Relaxed structures: HfMoAs

In HfMoAs, one As atom in 9 (9-fold site) was replaced by Ga, Ge or Sn. All runs used one cell of 27 atoms, in which the atoms and the lattice relaxed.

Ga substituting for As (9-fold site) in HfMoAs (P31m), 1 in 9, relaxed in r2SCAN:
{"group": "R3", "cell": {"a": 12.315, "c": 10.392}, "sites": [["As", "3a", 0, 0, 0.4958], ["As", "3a", 0, 0, 0.8374], ["As", "9b", 0.0002, 0.6659, 0.1666], ["As", "9b", 0.0003, 0.3335, 0], ["Ga", "3a", 0, 0, 0.1668], ["Hf", "9b", 0.0661, 0.8679, 0.6668], ["Hf", "9b", 0.0669, 0.8646, 0.0012], ["Hf", "9b", 0.0681, 0.8651, 0.332], ["Mo", "9b", 0.1708, 0.417, 0.8329], ["Mo", "9b", 0.1709, 0.4184, 0.4999], ["Mo", "9b", 0.1711, 0.4193, 0.1672]]}

Ga substituting for As (9-fold site) in HfMoAs (P31m), 1 in 9, relaxed in PBEsol:
{"group": "R3", "cell": {"a": 12.24, "c": 10.306}, "sites": [["As", "3a", 0, 0, 0.1709], ["As", "3a", 0, 0, 0.8288], ["As", "9b", 0, 0.3331, 0.6667], ["As", "9b", 0.0001, 0.666, 0.4999], ["Ga", "3a", 0, 0, 0.5002], ["Hf", "9b", 0.0653, 0.8675, 0.9999], ["Hf", "9b", 0.0662, 0.8644, 0.3344], ["Hf", "9b", 0.0671, 0.8646, 0.6655], ["Mo", "9b", 0.1706, 0.4167, 0.1662], ["Mo", "9b", 0.171, 0.4184, 0.8335], ["Mo", "9b", 0.1711, 0.4192, 0.5005]]}

Ge substituting for As (9-fold site) in HfMoAs (P31m), 1 in 9, relaxed in r2SCAN:
{"group": "R3", "cell": {"a": 12.287, "c": 10.422}, "sites": [["As", "3a", 0, 0, 0.4983], ["As", "3a", 0, 0, 0.8349], ["As", "9b", 0, 0.6665, 0.1666], ["As", "9b", 0.0003, 0.3336, 0], ["Ge", "3a", 0, 0, 0.1667], ["Hf", "9b", 0.0664, 0.867, 0.6666], ["Hf", "9b", 0.0666, 0.8666, 0.0007], ["Hf", "9b", 0.0668, 0.8664, 0.3327], ["Mo", "9b", 0.1706, 0.418, 0.8329], ["Mo", "9b", 0.1707, 0.4184, 0.5], ["Mo", "9b", 0.1708, 0.4189, 0.1672]]}

Ge substituting for As (9-fold site) in HfMoAs (P31m), 1 in 9, relaxed in PBEsol:
{"group": "R3", "cell": {"a": 12.215, "c": 10.334}, "sites": [["As", "3a", 0, 0, 0.4981], ["As", "3a", 0, 0, 0.835], ["As", "9b", 0, 0.3331, 0.3334], ["As", "9b", 0, 0.6665, 0.1666], ["Ge", "3a", 0, 0, 0.1667], ["Hf", "9b", 0.0657, 0.8668, 0.6666], ["Hf", "9b", 0.0661, 0.8662, 0.0005], ["Hf", "9b", 0.0662, 0.8659, 0.3328], ["Mo", "9b", 0.1705, 0.4178, 0.833], ["Mo", "9b", 0.1707, 0.4184, 0.5001], ["Mo", "9b", 0.1708, 0.4188, 0.1671]]}

Sn substituting for As (9-fold site) in HfMoAs (P31m), 1 in 9, relaxed in r2SCAN:
{"group": "R3", "cell": {"a": 12.379, "c": 10.428}, "sites": [["As", "3a", 0, 0, 0.496], ["As", "3a", 0, 0, 0.8372], ["As", "9b", 0.0002, 0.3327, 0.6666], ["As", "9b", 0.0006, 0.6672, 0.1666], ["Hf", "9b", 0.0654, 0.8682, 0.6668], ["Hf", "9b", 0.0696, 0.862, 0.9972], ["Hf", "9b", 0.0712, 0.8622, 0.3361], ["Mo", "9b", 0.1682, 0.4129, 0.8328], ["Mo", "9b", 0.1706, 0.4194, 0.1668], ["Mo", "9b", 0.1712, 0.418, 0.5002], ["Sn", "3a", 0, 0, 0.1672]]}

Sn substituting for As (9-fold site) in HfMoAs (P31m), 1 in 9, relaxed in PBEsol:
{"group": "R3", "cell": {"a": 12.306, "c": 10.339}, "sites": [["As", "3a", 0, 0, 0.4955], ["As", "3a", 0, 0, 0.8375], ["As", "9b", 0.0005, 0.6671, 0.1667], ["As", "9b", 0.0009, 0.3342, 0.3332], ["Hf", "9b", 0.0647, 0.8677, 0.6667], ["Hf", "9b", 0.069, 0.8618, 0.9974], ["Hf", "9b", 0.0703, 0.8617, 0.336], ["Mo", "9b", 0.1681, 0.4127, 0.8327], ["Mo", "9b", 0.1707, 0.4194, 0.1666], ["Mo", "9b", 0.1713, 0.4181, 0.5006], ["Sn", "3a", 0, 0, 0.1674]]}
